Relaxed structures: In2GaSe3

In In2GaSe3, one Ga atom in 6 (site 2 of 2) was replaced by Ge, Cd or Sn. All runs used one cell of 36 atoms, in which the atoms and the lattice relaxed.

Ge substituting for Ga (site 2 of 2) in In2GaSe3 (P1), 1 in 6, relaxed in r2SCAN+D3(BJ):
36
Lattice="-2.0225 -5.6952 8.345 3.8924 4.5337 8.2917 -11.8116 -0.0106 0.0719" pbc="T T T"
In 0.018 -0.007 0.203
In -3.948 -0.019 2.626
In -7.915 -0.051 2.775
Ga -0.012 -0.018 2.836
Se -7.856 -2.39 3.979
Se -4.091 -2.299 3.985
Se -1.909 1.043 3.958
Se -9.946 1.101 4.01
Se -5.903 1.182 3.965
Se -11.851 -2.141 4.139
Se -3.948 2.237 7.009
Se -6.02 -1.058 7.148
Se -0.067 2.369 7.14
Se -4.046 -4.646 7.214
Se -11.925 -4.458 7.23
Se -7.799 -4.526 7.231
Se -1.926 -1.166 7.181
Se -7.82 2.222 7.186
Se -9.956 -1.244 7.256
Ga -0.055 -2.283 8.311
Ge -5.871 1.146 8.288
In -4.001 -2.275 8.377
In 1.929 1.129 8.36
In -2.009 1.155 8.482
In -7.907 -2.248 8.62
In -0.057 -2.295 10.935
In -4.027 -2.289 11.143
In -6.099 1.016 11.081
Ga -2.059 1.124 11.118
In 1.906 1.132 11.121
Ga -7.916 -2.304 11.252
Se -1.987 -1.045 12.261
Se -9.836 -1.25 12.357
Se -6.059 -1.27 12.475
In -5.985 -1.157 16.649
Ga -2.063 -1.162 16.637

Ge substituting for Ga (site 2 of 2) in In2GaSe3 (P1), 1 in 6, relaxed in PBE+D3(BJ):
36
Lattice="-2.0271 -5.7132 8.216 3.914 4.5579 8.1734 -11.858 -0.014 0.0637" pbc="T T T"
In 0.02 -0.01 0.178
In -3.958 -0.019 2.607
In -7.943 -0.047 2.77
Ga -0.012 -0.014 2.822
Se -7.87 -2.388 4.007
Se -4.095 -2.306 3.987
Se -9.986 1.109 4.014
Se -1.919 1.053 3.963
Se -5.917 1.194 3.963
Se -11.9 -2.155 4.129
Se -3.976 2.244 6.864
Se -4.053 -4.666 7.033
Se -11.967 -4.475 7.049
Se -1.931 -1.16 7.008
Se -6.044 -1.077 6.953
Se -7.847 2.238 7.004
Se -0.069 2.378 6.973
Se -7.833 -4.549 7.054
Se -9.989 -1.249 7.07
Ge -5.896 1.136 8.13
In -4.016 -2.284 8.213
Ga -0.052 -2.286 8.159
In -9.915 1.123 8.267
In -2.013 1.161 8.345
In -7.935 -2.26 8.453
In -0.051 -2.297 10.793
In -6.089 1.054 10.942
In -4.037 -2.293 10.988
Ga -2.056 1.137 10.991
In 1.921 1.142 10.976
Ga -7.942 -2.302 11.096
Se -1.992 -1.05 12.14
Se -9.873 -1.249 12.227
Se -6.074 -1.256 12.333
In -6.006 -1.15 16.387
Ga -2.059 -1.16 16.361

Cd substituting for Ga (site 2 of 2) in In2GaSe3 (P1), 1 in 6, relaxed in r2SCAN+D3(BJ):
36
Lattice="-1.9457 -5.7047 8.1677 3.9973 4.5978 8.2182 -11.896 0.0057 -0.0506" pbc="T T T"
In -0.016 -0.035 0.16
In -3.958 0.003 2.573
In -7.932 -0.018 2.72
Ga -0.009 -0.019 2.798
Se -7.842 -2.361 3.936
Se -4.063 -2.309 3.889
Se -11.886 -2.172 3.914
Se -10.029 1.12 3.869
Se -1.915 1.061 3.913
Se -5.917 1.244 3.881
Se -5.939 -1.17 6.895
Se -3.842 2.311 6.911
Se -7.912 2.39 6.884
Se -7.772 -4.563 7.012
Se -3.98 -4.633 7.015
Se -11.891 -4.446 7.008
Se -9.926 -1.204 7.025
Se 0.002 2.424 7.047
Se -1.825 -1.128 7.068
Ga -11.851 -2.261 8.117
In -9.857 1.206 8.126
Cd -5.909 1.175 8.094
In -3.956 -2.265 8.161
In -3.911 4.576 8.172
In -7.841 -2.255 8.316
In -1.961 1.209 8.352
In 0.039 -2.271 10.792
In -5.914 1.168 10.826
In -3.947 -2.264 10.928
In 2.035 1.178 10.941
Ga -7.874 -2.261 10.953
Ga -1.957 1.184 10.992
Se -9.802 -1.196 12.046
Se -6.023 -1.168 12.14
Se -1.917 -1.019 12.085
Ga -1.899 -1.1 16.326

Cd substituting for Ga (site 2 of 2) in In2GaSe3 (P1), 1 in 6, relaxed in PBE+D3(BJ):
36
Lattice="-1.951 -5.7385 8.0735 4.0136 4.5921 8.1017 -11.9418 0.0072 -0.0522" pbc="T T T"
In -0.013 -0.043 0.139
In -3.972 0.003 2.558
In -7.965 -0.023 2.706
Ga -0.007 -0.023 2.788
Se -4.073 -2.311 3.902
Se -11.93 -2.183 3.924
Se -10.065 1.125 3.875
Se -1.924 1.066 3.918
Se -5.94 1.245 3.882
Se -7.88 -2.367 3.952
Se -5.96 -1.199 6.746
Se -7.938 2.373 6.719
Se -3.853 2.286 6.752
Se -3.987 -4.671 6.875
Se -7.803 -4.594 6.875
Se -11.935 -4.487 6.865
Se -9.959 -1.233 6.873
Se -1.83 -1.154 6.921
Se -0.002 2.401 6.891
Cd -5.931 1.159 7.949
Ga -11.893 -2.29 7.992
In -3.968 -2.29 8.038
In -9.891 1.189 7.985
In -3.927 4.561 8.032
In -7.87 -2.276 8.198
In -1.971 1.189 8.228
In 0.044 -2.297 10.681
In -5.936 1.154 10.687
Ga -7.902 -2.281 10.844
In -3.964 -2.287 10.816
In 2.046 1.162 10.814
Ga -1.965 1.17 10.878
Se -9.841 -1.212 11.954
Se -6.042 -1.179 12.044
Se -1.922 -1.044 11.99
Ga -1.904 -1.143 16.09

Sn substituting for Ga (site 2 of 2) in In2GaSe3 (P1), 1 in 6, relaxed in r2SCAN+D3(BJ):
36
Lattice="-2.044 -5.7448 8.4136 3.8753 4.5105 8.3011 -11.84 0.0006 0.1047" pbc="T T T"
In 0 -0.003 0.195
In -3.968 -0.024 2.644
In -7.956 -0.089 2.773
Ga -0.02 -0.027 2.833
Se -7.89 -2.406 4.023
Se -4.117 -2.309 3.995
Se -1.912 1.045 3.953
Se -9.968 1.102 4.015
Se -5.946 1.161 3.968
Se -11.932 -2.098 4.243
Se -3.859 2.267 6.913
Se -6.052 -1.153 7.187
Se -1.955 -1.214 7.249
Se -7.935 2.243 7.185
Se -0.079 2.338 7.178
Se -4.083 -4.688 7.288
Se -7.825 -4.558 7.322
Se -11.973 -4.5 7.334
Se -9.995 -1.277 7.353
In -4.033 -2.32 8.448
Ga -0.072 -2.327 8.371
In 1.914 1.103 8.4
Sn -5.847 1.179 8.407
In -2.037 1.138 8.503
In -7.935 -2.281 8.71
In -0.078 -2.341 10.994
Ga -2.116 1.09 11.148
In -4.063 -2.333 11.216
In 1.881 1.098 11.164
Ga -7.962 -2.361 11.345
In -6.222 0.935 11.296
Se -2.014 -1.077 12.305
Se -9.879 -1.276 12.436
Se -6.093 -1.377 12.607
In -6.023 -1.236 16.718
Ga -2.109 -1.234 16.732

Sn substituting for Ga (site 2 of 2) in In2GaSe3 (P1), 1 in 6, relaxed in PBE+D3(BJ):
36
Lattice="-2.05 -5.7595 8.2772 3.903 4.5391 8.182 -11.8936 -0.0072 0.093" pbc="T T T"
In 0.003 -0.009 0.164
In -3.98 -0.025 2.623
In -7.988 -0.08 2.77
Ga -0.019 -0.027 2.813
Se -7.91 -2.404 4.041
Se -4.124 -2.319 3.996
Se -1.922 1.049 3.955
Se -10.018 1.104 4.018
Se -5.961 1.172 3.967
Se -11.989 -2.119 4.228
Se -3.872 2.286 6.769
Se -6.079 -1.177 6.985
Se -7.969 2.258 6.989
Se -0.079 2.35 7.007
Se -4.094 -4.704 7.1
Se -7.865 -4.578 7.137
Se -12.021 -4.516 7.142
Se -1.96 -1.203 7.07
Se -10.033 -1.282 7.162
Ga -0.069 -2.325 8.214
Sn -5.874 1.169 8.23
In -4.047 -2.326 8.278
In -9.961 1.11 8.33
In -2.036 1.145 8.366
In -7.966 -2.291 8.537
In -0.074 -2.339 10.849
Ga -2.109 1.104 11.019
In 1.901 1.113 11.013
In -4.075 -2.335 11.057
In -6.211 0.974 11.146
Ga -7.991 -2.355 11.182
Se -2.021 -1.08 12.183
Se -9.921 -1.276 12.298
Se -6.112 -1.361 12.459
Ga -2.104 -1.225 16.445
In -6.044 -1.217 16.45
